Relaxed structures: GaBNP

One point defect at a time was put into GaBNP: N vacancy; P vacancy. The perfect cell has 32 atoms. Its lattice was held, and the atoms relaxed.

A neutral N vacancy in GaBNP (Pmc21), 32-atom cell, relaxed in r2SCAN (doubtful: the result may have an error that comes from the set-up or the analysis):
31
Lattice="0 5.6804 5.1469 0 -5.6804 5.1469 6.4633 0 5.1469" pbc="T T T"
Ga 1.59 -1.231 2.385
B 0 2.161 2.806
N 0 2.198 4.404
P 1.543 -1.237 4.704
Ga 1.678 1.172 4.886
B 0 3.547 5.193
B 3.203 -2.179 5.29
B 0 -2.023 5.605
N 0 3.454 6.846
N 3.23 -2.205 6.977
N 3.233 3.475 6.977
N 0 -2.156 7.122
P 1.648 1.103 7.207
P 1.604 -4.541 7.271
P 4.86 1.139 7.271
B 0 2.048 7.294
Ga 4.874 -1.231 7.532
Ga 1.662 -1.198 7.622
B 3.249 -3.508 7.868
B 3.214 2.172 7.868
N 3.322 -3.475 9.526
N 3.141 2.205 9.526
P 4.92 -1.237 9.851
P 1.655 -1.099 9.869
P 4.808 4.581 9.869
Ga 4.786 1.172 10.033
Ga 5.089 -4.366 10.086
Ga 1.374 1.315 10.086
B 3.26 -2.179 10.437
P 4.815 1.103 12.354
Ga 4.801 -1.198 12.769

A neutral N vacancy in GaBNP (Pmc21), 32-atom cell, relaxed in PBEsol (doubtful: the result may have an error that comes from the set-up or the analysis):
31
Lattice="0 5.6714 5.1231 0 -5.6714 5.1231 6.4478 0 5.1231" pbc="T T T"
B 0 2.162 2.797
N 0 2.208 4.384
P 1.54 -1.247 4.681
Ga 1.666 1.167 4.859
B 0 3.546 5.177
B 3.199 -2.178 5.274
B 0 -2.065 5.563
N 0 3.446 6.808
N 3.222 -2.213 6.935
N 3.226 3.459 6.935
N 0 -2.17 7.08
P 1.599 -4.531 7.244
P 1.648 1.1 7.189
P 4.849 1.141 7.244
B 0 2.047 7.275
Ga 4.861 -1.226 7.486
Ga 1.587 4.445 7.486
Ga 1.657 -1.202 7.581
B 3.236 -3.498 7.839
B 3.212 2.174 7.839
N 3.306 -3.455 9.477
N 3.142 2.216 9.477
P 4.908 -1.247 9.804
P 1.651 -1.087 9.832
P 4.796 4.585 9.832
Ga 5.074 -4.34 10.03
Ga 4.781 1.167 9.982
Ga 1.374 1.332 10.03
B 3.249 -2.178 10.397
P 4.8 1.1 12.312
Ga 4.79 -1.202 12.704

A neutral P vacancy in GaBNP (Pmc21), 32-atom cell, relaxed in r2SCAN (doubtful: the result may have an error that comes from the set-up or the analysis):
31
Lattice="0 5.6804 5.1469 0 -5.6804 5.1469 6.4633 0 5.1469" pbc="T T T"
N 0.026 -3.468 4.292
P 1.621 -1.16 4.694
Ga 1.593 1.184 4.951
B 3.239 -2.205 5.266
N 3.26 3.464 6.94
N 3.278 -2.278 6.952
P 1.591 -4.546 7.241
P 1.64 1.135 7.241
P 4.847 1.139 7.213
Ga 1.549 -1.216 7.535
Ga 4.847 -1.207 7.51
Ga 1.683 4.465 7.535
B 2.967 -3.357 7.923
B 3.286 2.167 7.882
B 6.409 2.167 7.882
B 0.265 2.323 7.923
N 3.206 -3.468 9.439
N 3.255 2.169 9.554
N 6.44 2.169 9.554
P 1.611 -1.16 9.841
P 4.847 -1.153 9.781
P 4.847 4.541 9.768
Ga 4.847 -4.487 10.041
Ga 1.639 1.184 10.098
B 3.257 -2.16 10.417
B 6.438 -2.16 10.417
B 6.455 3.476 10.413
Ga 4.847 1.104 10.506
N 6.435 -2.216 12.086
N 6.417 3.402 12.099
Ga 4.847 -0.977 12.54

A neutral P vacancy in GaBNP (Pmc21), 32-atom cell, relaxed in PBEsol (doubtful: the result may have an error that comes from the set-up or the analysis):
31
Lattice="0 5.6714 5.1231 0 -5.6714 5.1231 6.4478 0 5.1231" pbc="T T T"
N 0.024 -3.45 4.273
P 1.615 -1.163 4.681
Ga 1.592 1.182 4.921
B 3.233 -2.204 5.254
N 3.278 -2.286 6.902
N 3.257 3.449 6.905
P 1.579 -4.537 7.215
P 1.644 1.135 7.215
P 4.836 1.14 7.187
Ga 1.548 -1.22 7.495
Ga 4.836 -1.201 7.464
Ga 1.676 4.452 7.495
B 2.963 -3.353 7.883
B 3.281 2.171 7.856
B 6.391 2.171 7.856
B 0.261 2.318 7.883
N 3.2 -3.45 9.396
N 3.251 2.174 9.506
N 6.421 2.174 9.506
P 4.836 -1.151 9.737
P 4.836 4.533 9.725
P 1.609 -1.163 9.804
Ga 4.836 -4.478 9.991
Ga 1.632 1.182 10.044
B 3.253 -2.166 10.378
B 6.419 -2.166 10.378
Ga 4.836 1.107 10.448
B 6.439 3.468 10.377
N 6.414 -2.222 12.028
N 6.393 3.386 12.025
Ga 4.836 -0.961 12.479
